Relaxed structures: HfZrTiO6

In HfZrTiO6, every O atom was replaced by S or Se. Each began in the structure of HfZrTiO6, and the atoms and the lattice relaxed within its symmetry.

HfZrTiS6 (P3m1), unstable to distortion according to a learned potential, relaxed in r2SCAN (VASP):
{"group": "P3m1", "cell": {"a": 4.661, "c": 8.828}, "sites": [["Hf", "1c", "2/3", "1/3", 0.6769], ["S", "1a", 0, 0, 0.2689], ["S", "1a", 0, 0, 0.7269], ["S", "1b", "1/3", "2/3", 0.0323], ["S", "1b", "1/3", "2/3", 0.6192], ["S", "1c", "2/3", "1/3", 0.3887], ["S", "1c", "2/3", "1/3", 0.9646], ["Ti", "1a", 0, 0, 0.998], ["Zr", "1b", "1/3", "2/3", 0.3245]]}

HfZrTiS6 (P3m1), unstable to distortion according to a learned potential, relaxed in PBEsol (VASP):
{"group": "P3m1", "cell": {"a": 4.615, "c": 8.535}, "sites": [["Hf", "1c", "2/3", "1/3", 0.6763], ["S", "1a", 0, 0, 0.278], ["S", "1a", 0, 0, 0.7197], ["S", "1b", "1/3", "2/3", 0.0228], ["S", "1b", "1/3", "2/3", 0.6257], ["S", "1c", "2/3", "1/3", 0.3804], ["S", "1c", "2/3", "1/3", 0.974], ["Ti", "1a", 0, 0, 0.9995], ["Zr", "1b", "1/3", "2/3", 0.3237]]}

HfZrTiSe6 (P3m1), unstable to distortion according to a learned potential, relaxed in r2SCAN (VASP):
{"group": "P3m1", "cell": {"a": 4.937, "c": 9.16}, "sites": [["Hf", "1c", "2/3", "1/3", 0.6747], ["Se", "1a", 0, 0, 0.275], ["Se", "1a", 0, 0, 0.7218], ["Se", "1b", "1/3", "2/3", 0.0307], ["Se", "1b", "1/3", "2/3", 0.6232], ["Se", "1c", "2/3", "1/3", 0.384], ["Se", "1c", "2/3", "1/3", 0.9658], ["Ti", "1a", 0, 0, 0.9991], ["Zr", "1b", "1/3", "2/3", 0.3256]]}

HfZrTiSe6 (P3m1), unstable to distortion according to a learned potential, relaxed in PBEsol (VASP):
{"group": "P3m1", "cell": {"a": 4.888, "c": 8.885}, "sites": [["Hf", "1c", "2/3", "1/3", 0.6737], ["Se", "1a", 0, 0, 0.2844], ["Se", "1a", 0, 0, 0.7149], ["Se", "1b", "1/3", "2/3", 0.0237], ["Se", "1b", "1/3", "2/3", 0.6299], ["Se", "1c", "2/3", "1/3", 0.375], ["Se", "1c", "2/3", "1/3", 0.9725], ["Ti", "1a", 0, 0, 0.001], ["Zr", "1b", "1/3", "2/3", 0.3249]]}
